Relaxed structures: Ga4Sb3N

In Ga4Sb3N, every Ga atom was replaced by Al or In. Each began in the structure of Ga4Sb3N, and the atoms and the lattice relaxed within its symmetry.

Ga4Sb3N (P-43m), relaxed in LAK (VASP):
{"group": "P-43m", "cell": {"a": 5.847}, "sites": [["Ga", "4e", 0.2901, 0.2901, 0.2901], ["N", "1b", 0.5, 0.5, 0.5], ["Sb", "3d", 0, 0, 0.5]]}

Al4Sb3N (P-43m), relaxed in r2SCAN (VASP):
{"group": "P-43m", "cell": {"a": 5.693}, "sites": [["Al", "4e", 0.2962, 0.2962, 0.2962], ["N", "1b", 0.5, 0.5, 0.5], ["Sb", "3d", 0, 0, 0.5]]}

Al4Sb3N (P-43m), relaxed in PBEsol (VASP):
{"group": "P-43m", "cell": {"a": 5.681}, "sites": [["Al", "4e", 0.2975, 0.2975, 0.2975], ["N", "1b", 0.5, 0.5, 0.5], ["Sb", "3d", 0, 0, 0.5]]}

In4Sb3N (P-43m), relaxed in r2SCAN (VASP):
{"group": "P-43m", "cell": {"a": 6.161}, "sites": [["In", "4e", 0.2876, 0.2876, 0.2876], ["N", "1b", 0.5, 0.5, 0.5], ["Sb", "3d", 0, 0, 0.5]]}

In4Sb3N (P-43m), relaxed in LAK (VASP):
{"group": "P-43m", "cell": {"a": 6.286}, "sites": [["In", "4e", 0.287, 0.287, 0.287], ["N", "1b", 0.5, 0.5, 0.5], ["Sb", "3d", 0, 0, 0.5]]}

Al4Sb3N (P-43m), held on the lattice of Ga4Sb3N, relaxed in r2SCAN (VASP):
{"group": "P-43m", "cell": {"a": 5.734}, "sites": [["Al", "4e", 0.2961, 0.2961, 0.2961], ["N", "1b", 0.5, 0.5, 0.5], ["Sb", "3d", 0, 0, 0.5]]}

Al4Sb3N (P-43m), held on the lattice of Ga4Sb3N, relaxed in PBEsol (VASP):
{"group": "P-43m", "cell": {"a": 5.712}, "sites": [["Al", "4e", 0.2975, 0.2975, 0.2975], ["N", "1b", 0.5, 0.5, 0.5], ["Sb", "3d", 0, 0, 0.5]]}
